Relaxed structures: RbHgBr3

Films of RbHgBr3 were cut with (001) or (110) faces. Each has the bulk's composition, and bare surfaces. Indices refer to the conventional cell of the ordered crystal (C2/m). The in-plane lattice was held at the bulk's, and all atoms relaxed.

The (110) surface of RbHgBr3 (C2/m), 8.3 Å film, relaxed in HSE06 (VASP):
10
Lattice="5.2593 0.0133 0 0.0029 8.8355 0 0 0 20.154" pbc="T T F"
Br 1.321 5.507 6.41
Rb 1.355 2.483 8.174
Hg 5.244 6.612 8.243
Br 4.042 0.07 8.386
Br 3.986 4.386 9.389
Br 1.262 6.837 10.765
Br 1.203 2.317 11.768
Hg 0.004 4.611 11.911
Rb 3.894 8.74 11.98
Br 3.927 5.716 13.744

The (110) surface of RbHgBr3 (C2/m), 8.3 Å film, relaxed in PBEsol (VASP):
10
Lattice="5.1022 0 0 -0.0195 8.5668 0 0 0 20.154" pbc="T T F"
Br 1.367 5.367 6.456
Rb 1.249 2.376 8.163
Hg 5.027 6.372 8.256
Br 3.822 0.07 8.449
Br 3.799 4.21 9.415
Br 1.264 6.659 10.739
Br 1.26 2.232 11.705
Hg 0.036 4.497 11.898
Rb 3.814 8.492 11.991
Br 3.696 5.501 13.698

The (110) surface of RbHgBr3 (C2/m), 8.3 Å film, relaxed in r2SCAN (VASP):
10
Lattice="5.075 -0.0209 0 -0.0545 8.7275 0 0 0 20.154" pbc="T T F"
Br 1.369 5.525 6.433
Rb 1.245 2.422 8.097
Hg 4.924 6.473 8.212
Br 3.788 0.04 8.434
Br 3.776 4.265 9.388
Br 1.216 6.787 10.766
Br 1.258 2.285 11.72
Hg 0.068 4.579 11.942
Rb 3.747 8.63 12.057
Br 3.622 5.527 13.721
